Crystal record: TaSi4C4Sn (P3m1)

TaSi4C4Sn was built from GeSi4C4Sn (P3m1; itself made from SiC by substitution) by replacing Ge by Ta.

Method
Our DFT code relaxed the cell in PBEsol, with our DFT code's soft PAW datasets, plane waves to 420 eV, Gaussian smearing of 0.1 eV. A copy was also relaxed with the hybrid HSE06 (our DFT code) and the machine-learned potential PET-OMat-S.

Computing times, on virtual CPUs of a shared AMD EPYC server
Method | k-points | One run
PBEsol (our DFT code) | 11×11×2 | 27 s on 1 CPU
r2SCAN (our DFT code) | 11×11×2 | 18 s on 1 CPU
r2SCAN-L (VASP) | 11×11×2 | not given
HSE06 (our DFT code) | 10×10×2 | 84 s on 2 CPUs
RPA@r2SCAN (VASP) | n/a | not given
PET-OMat-S | n/a | under 1 s on 1 CPU
One run is the wall time to compute the 10-atom cell from scratch, at fixed geometry with those k-points, plus any analysis of its bands, orbitals and charges, which differs between methods. The RPA's time for a cell covers about twenty starts of its program, on the primitive cell and several k-meshes, which count as one run.

A machine-learned potential finds that this structure, once disturbed, distorts and gains at least 46 meV per atom. The formation energy's elemental references include diamond-cubic C. HSE06 tends to make a metal's bands too wide and its moments too large, so a GGA is often nearer to measurement. The density of states is a broadened average over interpolated bands, and can be 20% or more from the value at the Fermi level itself.

Structure
The crystal is trigonal (P3m1). Its primitive cell in extended XYZ format, in Å:
10
Lattice="3.1095 0 0 -1.5547 2.6929 0 0 0 15.3019" pbc="T T T"
C 0 0 13.561
C 1.555 0.898 6.046
C 0 0 8.553
C 0 1.795 11.077
Si 0 0 6.68
Si 0 0 11.721
Si 1.555 0.898 4.179
Si 0 1.795 9.197
Ta 0 1.795 2.245
Sn 0 1.795 14.726

Stability
At 0 K, PBEsol finds no imaginary vibration at the zone centre, though r2SCAN in our DFT code finds it unstable against strain. In PBEsol it is unstable against its elements. The RPA's numerical error is about 5 meV per atom in a crystal with a clear gap and 15 in one without, or at times three times that, so it doesn't resolve smaller differences. In RPA@r2SCAN (VASP), at the PBEsol geometry and so with some strain energy, this crystal's formation energy from the elements is 0.125 eV/atom.

Properties
Property | PBEsol | HSE06 | PET-OMat-S
Formation energy (eV/atom) | 0.157 | 0.175 | 0.152
Volume per atom (Å³) | 12.81 | 12.81 | 13.14
Density of states at E_F (states/eV per atom) | 0.39 | 0.26 | n/a
Highest phonon at Γ (cm⁻¹) | 889 | 933 | 879

It has no band gap in PBEsol. It has none in HSE06 either.